Relaxed structures: ZnS

Superlattices of ZnS and ZnSe were built with (0001) interfaces. Each has n planes of S and then n of Se, and n was varied. Each stands free: its atoms and lattice relaxed, so the two kinds of layer share one in-plane lattice. The two pure crystals are given unstrained, in the same structure.

Zn2SeS (P3m1), 2 + 2 superlattice, relaxed in PBEsol (VASP):
{"group": "P3m1", "cell": {"a": 3.884, "c": 12.734}, "sites": [["S", "1b", "1/3", "2/3", 0.6828], ["S", "1c", "2/3", "1/3", 0.4435], ["Se", "1a", 0, 0, 0.9314], ["Se", "1b", "1/3", "2/3", 0.1913], ["Zn", "1a", 0, 0, 0.7392], ["Zn", "1b", "1/3", "2/3", 0.0005], ["Zn", "1b", "1/3", "2/3", 0.5001], ["Zn", "1c", "2/3", "1/3", 0.2612]]}

Zn2SeS (P3m1), 4 + 4 superlattice, relaxed in PBEsol (VASP):
{"group": "P3m1", "cell": {"a": 3.884, "c": 25.461}, "sites": [["S", "1a", 0, 0, 0.9769], ["S", "1b", "1/3", "2/3", 0.0965], ["S", "1b", "1/3", "2/3", 0.3362], ["S", "1c", "2/3", "1/3", 0.2166], ["Se", "1a", 0, 0, 0.4606], ["Se", "1b", "1/3", "2/3", 0.5906], ["Se", "1b", "1/3", "2/3", 0.8508], ["Se", "1c", "2/3", "1/3", 0.7209], ["Zn", "1a", 0, 0, 0.3644], ["Zn", "1a", 0, 0, 0.8858], ["Zn", "1b", "1/3", "2/3", 0.0051], ["Zn", "1b", "1/3", "2/3", 0.2449], ["Zn", "1b", "1/3", "2/3", 0.4951], ["Zn", "1b", "1/3", "2/3", 0.7554], ["Zn", "1c", "2/3", "1/3", 0.125], ["Zn", "1c", "2/3", "1/3", 0.6252]]}
